Relaxed structures: Ta3WB4

The Ta and W atoms of Ta3WB4 were arranged in different patterns on the sites that they share. All patterns used one cell of 16 atoms with 8 of these sites, and the atoms and the lattice relaxed.

Ta3WB4 (P-1), relaxed in PBEsol (Quantum ESPRESSO):
{"group": "P-1", "cell": {"a": 5.544, "b": 5.547, "c": 6.483, "alpha": 73.07, "beta": 73.06, "gamma": 68.61}, "sites": [["B", "2i", 0.0638, 0.3158, 0.0303], ["B", "2i", 0.0641, 0.3147, 0.53], ["B", "2i", 0.4342, 0.1867, 0.9691], ["B", "2i", 0.4359, 0.1881, 0.4705], ["Ta", "2i", 0.2292, 0.979, 0.8222], ["Ta", "2i", 0.23, 0.9787, 0.3239], ["Ta", "2i", 0.2721, 0.5213, 0.1779], ["W", "2i", 0.268, 0.5197, 0.678]]}

Ta3WB4 (Pm), relaxed in r2SCAN (VASP):
{"group": "Pm", "cell": {"a": 4.602, "b": 3.14, "c": 6.515, "beta": 110.63}, "sites": [["B", "1a", 0.8807, 0, 0.2217], ["B", "1a", 0.8816, 0, 0.7196], ["B", "1b", 0.1214, 0.5, 0.2826], ["B", "1b", 0.1248, 0.5, 0.7782], ["Ta", "1a", 0.2926, 0, 0.0731], ["Ta", "1b", 0.7081, 0.5, 0.4288], ["Ta", "1b", 0.7099, 0.5, 0.926], ["W", "1a", 0.2891, 0, 0.5724]]}

Ta3WB4 (Pm), relaxed in PBEsol (Quantum ESPRESSO):
{"group": "Pm", "cell": {"a": 4.581, "b": 3.127, "c": 6.482, "beta": 110.63}, "sites": [["B", "1a", 0.8805, 0, 0.2215], ["B", "1a", 0.8806, 0, 0.7194], ["B", "1b", 0.122, 0.5, 0.2827], ["B", "1b", 0.1249, 0.5, 0.7784], ["Ta", "1a", 0.2928, 0, 0.0731], ["Ta", "1b", 0.708, 0.5, 0.4287], ["Ta", "1b", 0.7098, 0.5, 0.9261], ["W", "1a", 0.2896, 0, 0.5725]]}

Ta3WB4 (Cm), Imm2 order, relaxed in r2SCAN (VASP):
{"group": "Cm", "cell": {"a": 9.203, "b": 6.28, "c": 3.259, "beta": 110.73}, "sites": [["B", "2a", 0.1846, 0.5, 0.5589], ["B", "2a", 0.1864, 0, 0.5607], ["B", "4b", 0.0638, 0.252, 0.4382], ["Ta", "2a", 0.4799, 0.5, 0.8541], ["Ta", "4b", 0.2712, 0.2498, 0.1457], ["W", "2a", 0.4799, 0, 0.854]]}

Ta3WB4 (Cm), Imm2 order, relaxed in PBEsol (Quantum ESPRESSO):
{"group": "Cm", "cell": {"a": 9.159, "b": 6.255, "c": 3.242, "beta": 110.72}, "sites": [["B", "2a", 0.1848, 0.5, 0.5591], ["B", "2a", 0.1866, 0, 0.5609], ["B", "4b", 0.0637, 0.2519, 0.438], ["Ta", "2a", 0.4798, 0.5, 0.8541], ["Ta", "4b", 0.2712, 0.2498, 0.1456], ["W", "2a", 0.4797, 0, 0.854]]}
